Relaxed structures: PtNi2CuAl4

One point defect at a time was put into PtNi2CuAl4: Cu-on-Al antisite; Cu-on-Ni antisite (site 2 of 2); Al-on-Cu antisite. The perfect cell has 32 atoms. Its lattice was held, and the atoms relaxed.

PtNi2CuAl4 (Pmmm), relaxed in r2SCAN:
{"group": "Pmmm", "cell": {"a": 2.946, "b": 5.834, "c": 5.914}, "sites": [["Al", "4v", 0.5, 0.2541, 0.2342], ["Cu", "1g", 0, 0.5, 0.5], ["Ni", "1a", 0, 0, 0], ["Ni", "1e", 0, 0.5, 0], ["Pt", "1c", 0, 0, 0.5]]}

PtNi2CuAl4 (Pmmm), relaxed in PBEsol:
{"group": "Pmmm", "cell": {"a": 2.942, "b": 5.828, "c": 5.909}, "sites": [["Al", "4v", 0.5, 0.2542, 0.2343], ["Cu", "1g", 0, 0.5, 0.5], ["Ni", "1a", 0, 0, 0], ["Ni", "1e", 0, 0.5, 0], ["Pt", "1c", 0, 0, 0.5]]}

PtNi2CuAl4 (Pmmm), relaxed in r2SCAN+rVV10:
{"group": "Pmmm", "cell": {"a": 2.939, "b": 5.823, "c": 5.899}, "sites": [["Al", "4v", 0.5, 0.2543, 0.2343], ["Cu", "1g", 0, 0.5, 0.5], ["Ni", "1a", 0, 0, 0], ["Ni", "1e", 0, 0.5, 0], ["Pt", "1c", 0, 0, 0.5]]}

A neutral Cu-on-Al antisite in PtNi2CuAl4 (Pmmm), 32-atom cell, relaxed in r2SCAN:
32
Lattice="-5.892 5.834 0 5.892 5.834 0 0 -5.834 -5.914" pbc="T T T"
Ni -2.92 0.036 -5.898
Ni 5.866 0.036 -5.898
Ni -0.058 2.876 -5.871
Ni 3.004 2.876 -5.871
Al 1.473 4.353 -4.615
Al -1.466 -1.476 -4.528
Al 1.473 -1.471 -4.522
Al -4.419 1.484 -4.53
Al -1.482 1.474 -4.511
Al 1.473 1.478 -4.535
Al 4.428 1.474 -4.511
Al -1.48 4.358 -4.528
Cu 0.021 -2.899 -2.961
Pt -0.007 0.018 -2.974
Pt 2.953 0.018 -2.974
Cu -2.967 2.935 -2.961
Cu 0.012 2.931 -2.966
Cu 2.934 2.931 -2.966
Pt 0.015 5.818 -2.952
Pt 2.931 5.818 -2.952
Al 1.473 1.442 -1.384
Al -1.472 1.485 -1.398
Al 1.473 4.345 -1.378
Al -1.52 4.353 -1.385
Al 4.466 4.353 -1.385
Al -1.474 7.319 -1.398
Al 1.473 7.365 -1.376
Cu -4.419 4.275 -1.349
Ni -0.004 2.916 -0.003
Ni -0.004 5.836 -0.02
Ni 2.95 5.836 -0.02
Ni -2.942 8.75 -0.003

A neutral Cu-on-Al antisite in PtNi2CuAl4 (Pmmm), 32-atom cell, relaxed in PBEsol:
32
Lattice="-5.8847 5.8285 0 5.8847 5.8285 0 0 -5.8285 -5.9091" pbc="T T T"
Ni -2.915 0.038 -5.893
Ni 5.857 0.038 -5.893
Ni -0.06 2.872 -5.865
Ni 3.002 2.872 -5.865
Al 1.471 4.35 -4.62
Al -1.464 -1.474 -4.523
Al 1.471 -1.469 -4.518
Al -4.414 1.483 -4.525
Al -1.481 1.473 -4.503
Al 1.471 1.476 -4.53
Al 4.423 1.473 -4.503
Al -1.479 4.354 -4.523
Cu 0.025 -2.894 -2.96
Pt -0.006 0.016 -2.97
Pt 2.949 0.016 -2.97
Cu -2.967 2.935 -2.96
Cu 0.015 2.929 -2.965
Cu 2.927 2.929 -2.965
Pt 0.017 5.809 -2.948
Pt 2.926 5.809 -2.948
Al 1.471 1.437 -1.382
Al -1.47 1.485 -1.401
Al -1.523 4.347 -1.384
Al 1.471 4.339 -1.377
Al 4.466 4.347 -1.384
Al -1.472 7.313 -1.401
Al 1.471 7.365 -1.377
Cu -4.414 4.273 -1.347
Ni -0.006 2.912 -0.002
Ni -0.004 5.831 -0.022
Ni 2.946 5.831 -0.022
Ni -2.937 8.741 -0.002

A neutral Cu-on-Al antisite in PtNi2CuAl4 (Pmmm), 32-atom cell, relaxed in r2SCAN+rVV10:
32
Lattice="-5.8774 5.823 0 5.8774 5.823 0 0 -5.823 -5.8986" pbc="T T T"
Ni -2.914 0.034 -5.884
Ni 5.853 0.034 -5.884
Ni -0.056 2.872 -5.857
Ni 2.994 2.872 -5.857
Al 1.469 4.345 -4.602
Al -1.462 -1.474 -4.515
Al 1.469 -1.469 -4.51
Al -4.408 1.483 -4.518
Al -1.478 1.472 -4.499
Al 1.469 1.476 -4.522
Al 4.417 1.472 -4.499
Al -1.476 4.349 -4.515
Cu 0.021 -2.894 -2.953
Pt -0.006 0.016 -2.964
Pt 2.945 0.016 -2.964
Cu -2.96 2.929 -2.953
Cu 0.012 2.926 -2.959
Cu 2.927 2.926 -2.959
Pt 0.015 5.807 -2.944
Pt 2.924 5.807 -2.944
Al 1.469 1.442 -1.381
Al -1.468 1.483 -1.395
Al -1.516 4.343 -1.382
Al 1.469 4.336 -1.375
Al 4.455 4.343 -1.382
Al -1.47 7.306 -1.395
Al 1.469 7.352 -1.374
Cu -4.408 4.267 -1.347
Ni -0.005 2.911 -0.002
Ni -0.003 5.825 -0.02
Ni 2.942 5.825 -0.02
Ni -2.934 8.734 -0.002

A neutral Cu-on-Ni antisite (site 2 of 2) in PtNi2CuAl4 (Pmmm), 32-atom cell, relaxed in r2SCAN:
{"group": "Fmmm", "cell": {"a": 11.668, "b": 11.784, "c": 11.828}, "sites": [["Al", "32p", 0.1228, 0.1245, 0.3832], ["Al", "32p", 0.1244, 0.1269, 0.1184], ["Cu", "4a", 0, 0, 0], ["Cu", "8c", 0, 0.25, 0.25], ["Cu", "8i", 0, 0, 0.2496], ["Ni", "4b", 0, 0, 0.5], ["Ni", "8e", 0.25, 0.25, 0], ["Ni", "8g", 0.2487, 0, 0], ["Ni", "8h", 0, 0.2497, 0], ["Pt", "8d", 0.25, 0, 0.25], ["Pt", "8f", 0.25, 0.25, 0.25]]}

A neutral Cu-on-Ni antisite (site 2 of 2) in PtNi2CuAl4 (Pmmm), 32-atom cell, relaxed in PBEsol:
{"group": "Fmmm", "cell": {"a": 11.657, "b": 11.769, "c": 11.818}, "sites": [["Al", "32p", 0.1228, 0.1245, 0.3831], ["Al", "32p", 0.1243, 0.1269, 0.1185], ["Cu", "4a", 0, 0, 0], ["Cu", "8c", 0, 0.25, 0.25], ["Cu", "8i", 0, 0, 0.2496], ["Ni", "4b", 0, 0, 0.5], ["Ni", "8e", 0.25, 0.25, 0], ["Ni", "8g", 0.2485, 0, 0], ["Ni", "8h", 0, 0.2498, 0], ["Pt", "8d", 0.25, 0, 0.25], ["Pt", "8f", 0.25, 0.25, 0.25]]}

A neutral Cu-on-Ni antisite (site 2 of 2) in PtNi2CuAl4 (Pmmm), 32-atom cell, relaxed in r2SCAN+rVV10:
{"group": "Fmmm", "cell": {"a": 11.646, "b": 11.755, "c": 11.797}, "sites": [["Al", "32p", 0.1227, 0.1245, 0.3831], ["Al", "32p", 0.1242, 0.1268, 0.1185], ["Cu", "4a", 0, 0, 0], ["Cu", "8c", 0, 0.25, 0.25], ["Cu", "8i", 0, 0, 0.2496], ["Ni", "4b", 0, 0, 0.5], ["Ni", "8e", 0.25, 0.25, 0], ["Ni", "8g", 0.2487, 0, 0], ["Ni", "8h", 0, 0.2498, 0], ["Pt", "8d", 0.25, 0, 0.25], ["Pt", "8f", 0.25, 0.25, 0.25]]}

A neutral Al-on-Cu antisite in PtNi2CuAl4 (Pmmm), 32-atom cell, relaxed in r2SCAN:
{"group": "Fmmm", "cell": {"a": 11.668, "b": 11.784, "c": 11.828}, "sites": [["Al", "4b", 0, 0, 0.5], ["Al", "32p", 0.1229, 0.1235, 0.1307], ["Al", "32p", 0.1256, 0.1292, 0.3622], ["Cu", "4a", 0, 0, 0], ["Cu", "8h", 0, 0.2471, 0.5], ["Ni", "8c", 0, 0.25, 0.25], ["Ni", "8d", 0.25, 0, 0.25], ["Ni", "8f", 0.25, 0.25, 0.25], ["Ni", "8i", 0, 0, 0.2526], ["Pt", "8e", 0.25, 0.25, 0], ["Pt", "8g", 0.2389, 0, 0.5]]}

A neutral Al-on-Cu antisite in PtNi2CuAl4 (Pmmm), 32-atom cell, relaxed in PBEsol:
{"group": "Fmmm", "cell": {"a": 11.657, "b": 11.769, "c": 11.818}, "sites": [["Al", "4b", 0, 0, 0.5], ["Al", "32p", 0.1228, 0.1234, 0.1306], ["Al", "32p", 0.1257, 0.1293, 0.3621], ["Cu", "4a", 0, 0, 0], ["Cu", "8h", 0, 0.247, 0.5], ["Ni", "8c", 0, 0.25, 0.25], ["Ni", "8d", 0.25, 0, 0.25], ["Ni", "8f", 0.25, 0.25, 0.25], ["Ni", "8i", 0, 0, 0.2524], ["Pt", "8e", 0.25, 0.25, 0], ["Pt", "8g", 0.2389, 0, 0.5]]}

A neutral Al-on-Cu antisite in PtNi2CuAl4 (Pmmm), 32-atom cell, relaxed in r2SCAN+rVV10:
{"group": "Fmmm", "cell": {"a": 11.646, "b": 11.755, "c": 11.797}, "sites": [["Al", "4b", 0, 0, 0.5], ["Al", "32p", 0.1227, 0.1235, 0.1307], ["Al", "32p", 0.1256, 0.1291, 0.3623], ["Cu", "4a", 0, 0, 0], ["Cu", "8h", 0, 0.247, 0.5], ["Ni", "8c", 0, 0.25, 0.25], ["Ni", "8d", 0.25, 0, 0.25], ["Ni", "8f", 0.25, 0.25, 0.25], ["Ni", "8i", 0, 0, 0.2527], ["Pt", "8e", 0.25, 0.25, 0], ["Pt", "8g", 0.2394, 0, 0.5]]}
